Computed properties of Hf6RhIn2 (P-62m)

This crystal was modelled from Hf6RhSn2 (P-62m) by replacing Sn by In.

Method
Structure relaxed by r2SCAN in the program VASP. Also run on that structure: mTASK (VASP). Relaxed separately: PBEsol (VASP) and the machine-learned potential SevenNet-0.

Computing times, on virtual CPUs of a shared Intel Xeon server
Method | k-points | One run
r2SCAN (VASP) | 5×5×9 | not given
r2SCAN (GPAW) | 5×5×9 | 16 min on 8 CPUs
PBEsol (VASP) | 5×5×9 | not given
mTASK (VASP) | 5×5×9 | not given
SevenNet-0 | n/a | under 1 s on 1 CPU
One run is the wall time to compute the 9-atom cell from scratch, at fixed geometry with those k-points, plus any analysis of its bands, orbitals and charges, which differs between methods.

mTASK is a more strongly nonlocal form of the meta-GGA TASK, made for the gaps of low-dimensional materials. The density of states is a broadened average over interpolated bands, and can be 20% or more from the value at the Fermi level itself.

Structure
The crystal is hexagonal (P-62m). Its primitive cell in POSCAR format:
Hf6RhIn2
1.0
8.0632 0 0
-4.0316 6.9829 0
0 0 3.3763
Rh In Hf
1 2 6
Direct
0 0 0
0.3333 0.6667 0.5
0.6667 0.3333 0.5
0.3904 0 0
0.6096 0.6096 0
0 0.3904 0
0.7471 0 0.5
0.2529 0.2529 0.5
0 0.7471 0.5

Properties
Formation energy (eV/atom): r2SCAN gives −0.370, PBEsol gives −0.327, SevenNet-0 gives −0.323
Volume per atom (Å³): r2SCAN gives 21.12, PBEsol gives 20.58, SevenNet-0 gives 21.40
Bulk modulus (GPa): SevenNet-0 gives 102
Density of states at E_F (states/eV per atom): r2SCAN gives 0.94, PBEsol gives 1.09, mTASK gives 0.78

It has no band gap in r2SCAN, and the states at the Fermi level are mainly Hf d.

Stability
At 0 K, SevenNet-0 finds it unstable, with imaginary vibration in a supercell of 36 atoms (down to 38i cm⁻¹).